Relaxed structures: KCuHfS3

In KCuHfS3, a fraction x of the Cu atoms was replaced by Ag. Every composition used one cell of 12 atoms with 2 of these sites, and the atoms and the lattice relaxed.

KCuHfS3 (Cmcm), relaxed in HSE06 (VASP):
{"group": "Cmcm", "cell": {"a": 3.722, "b": 14.225, "c": 9.732}, "sites": [["Cu", "4c", 0, 0.4637, 0.25], ["Hf", "4a", 0, 0, 0], ["K", "4c", 0, 0.2557, 0.75], ["S", "4c", 0, 0.0618, 0.25], ["S", "8f", 0, 0.3809, 0.0488]]}

KCuHfS3 (Cmcm), relaxed in PBEsol (GPAW):
{"group": "Cmcm", "cell": {"a": 3.686, "b": 13.985, "c": 9.643}, "sites": [["Cu", "4c", 0, 0.4656, 0.25], ["Hf", "4a", 0, 0, 0], ["K", "4c", 0, 0.2543, 0.75], ["S", "4c", 0, 0.0647, 0.25], ["S", "8f", 0, 0.3782, 0.0516]]}

KCuHfS3 (Cmcm), relaxed in r2SCAN (VASP):
{"group": "Cmcm", "cell": {"a": 3.718, "b": 14.1, "c": 9.728}, "sites": [["Cu", "4c", 0, 0.464, 0.25], ["Hf", "4a", 0, 0, 0], ["K", "4c", 0, 0.2556, 0.75], ["S", "4c", 0, 0.062, 0.25], ["S", "8f", 0, 0.3796, 0.0511]]}

K2CuAgHf2S6 (Amm2), relaxed in PBEsol (GPAW):
{"group": "Amm2", "cell": {"a": 9.79, "b": 3.724, "c": 14.072}, "sites": [["Ag", "2b", 0.5, 0, 0.5466], ["Cu", "2a", 0, 0, 0.4625], ["Hf", "4c", 0.2475, 0, 0.9985], ["K", "2a", 0, 0, 0.7448], ["K", "2b", 0.5, 0, 0.2548], ["S", "2a", 0, 0, 0.0594], ["S", "2b", 0.5, 0, 0.9298], ["S", "4c", 0.1987, 0, 0.3785], ["S", "4c", 0.2807, 0, 0.624]]}

KAgHfS3 (Cmcm), unstable to distortion according to a learned potential, relaxed in PBEsol (GPAW):
{"group": "Cmcm", "cell": {"a": 3.764, "b": 14.147, "c": 9.941}, "sites": [["Ag", "4c", 0, 0.4481, 0.25], ["Hf", "4a", 0, 0, 0], ["K", "4c", 0, 0.2585, 0.75], ["S", "4c", 0, 0.0634, 0.25], ["S", "8f", 0, 0.3765, 0.0297]]}

KAgHfS3 (Cmcm), unstable to distortion according to a learned potential, relaxed in r2SCAN (VASP):
{"group": "Cmcm", "cell": {"a": 3.797, "b": 14.293, "c": 10.079}, "sites": [["Ag", "4c", 0, 0.4416, 0.25], ["Hf", "4a", 0, 0, 0], ["K", "4c", 0, 0.2626, 0.75], ["S", "4c", 0, 0.0585, 0.25], ["S", "8f", 0, 0.3782, 0.0273]]}
